Relaxed structures: SrSnO3

A uniaxial stress strained SrSnO3 along [001]. Positive strain is tensile. The atoms and the rest of the lattice relaxed, so that the only stress is the imposed one.

SrSnO3 (Pm-3m), relaxed in rev-vdW-DF2 (CP2K):
{"group": "Pm-3m", "cell": {"a": 4.121}, "sites": [["O", "3d", 0, 0, 0.5], ["Sn", "1a", 0, 0, 0], ["Sr", "1b", 0.5, 0.5, 0.5]]}

SrSnO3 (Pm-3m), -2% uniaxial strain along [001], relaxed in PBE (VASP):
{"group": "P4/mmm", "cell": {"a": 4.13, "c": 4.03}, "sites": [["O", "1b", 0, 0, 0.5], ["O", "2f", 0, 0.5, 0], ["Sn", "1a", 0, 0, 0], ["Sr", "1d", 0.5, 0.5, 0.5]]}

SrSnO3 (Pm-3m), -1% uniaxial strain along [001], relaxed in PBE (VASP):
{"group": "P4/mmm", "cell": {"a": 4.121, "c": 4.071}, "sites": [["O", "1b", 0, 0, 0.5], ["O", "2f", 0, 0.5, 0], ["Sn", "1a", 0, 0, 0], ["Sr", "1d", 0.5, 0.5, 0.5]]}

SrSnO3 (Pm-3m), -1% uniaxial strain along [001], relaxed in rev-vdW-DF2 (CP2K):
{"group": "P4/mmm", "cell": {"a": 4.13, "c": 4.08}, "sites": [["O", "1b", 0, 0, 0.5], ["O", "2f", 0, 0.5, 0], ["Sn", "1a", 0, 0, 0], ["Sr", "1d", 0.5, 0.5, 0.5]]}

SrSnO3 (Pm-3m), +1% uniaxial strain along [001], relaxed in PBE (VASP):
{"group": "P4/mmm", "cell": {"a": 4.103, "c": 4.153}, "sites": [["O", "1b", 0, 0, 0.5], ["O", "2f", 0, 0.5, 0], ["Sn", "1a", 0, 0, 0], ["Sr", "1d", 0.5, 0.5, 0.5]]}

SrSnO3 (Pm-3m), +1% uniaxial strain along [001], relaxed in rev-vdW-DF2 (CP2K):
{"group": "P4/mmm", "cell": {"a": 4.113, "c": 4.163}, "sites": [["O", "1b", 0, 0, 0.5], ["O", "2f", 0, 0.5, 0], ["Sn", "1a", 0, 0, 0], ["Sr", "1d", 0.5, 0.5, 0.5]]}

SrSnO3 (Pm-3m), +2% uniaxial strain along [001], relaxed in PBE (VASP):
{"group": "P4/mmm", "cell": {"a": 4.095, "c": 4.194}, "sites": [["O", "1b", 0, 0, 0.5], ["O", "2f", 0, 0.5, 0], ["Sn", "1a", 0, 0, 0], ["Sr", "1d", 0.5, 0.5, 0.5]]}

SrSnO3 (Pm-3m), +2% uniaxial strain along [001], relaxed in rev-vdW-DF2 (CP2K):
{"group": "P4/mmm", "cell": {"a": 4.105, "c": 4.204}, "sites": [["O", "1b", 0, 0, 0.5], ["O", "2f", 0, 0.5, 0], ["Sn", "1a", 0, 0, 0], ["Sr", "1d", 0.5, 0.5, 0.5]]}

SrSnO3 (Pm-3m), +2% uniaxial strain along [001], other dimensions held, relaxed in PBE (VASP):
{"group": "P4/mmm", "cell": {"a": 4.112, "c": 4.194}, "sites": [["O", "1b", 0, 0, 0.5], ["O", "2f", 0, 0.5, 0], ["Sn", "1a", 0, 0, 0], ["Sr", "1d", 0.5, 0.5, 0.5]]}

SrSnO3 (Pm-3m), +2% uniaxial strain along [001], other dimensions held, relaxed in rev-vdW-DF2 (CP2K):
{"group": "P4/mmm", "cell": {"a": 4.121, "c": 4.204}, "sites": [["O", "1b", 0, 0, 0.5], ["O", "2f", 0, 0.5, 0], ["Sn", "1a", 0, 0, 0], ["Sr", "1d", 0.5, 0.5, 0.5]]}
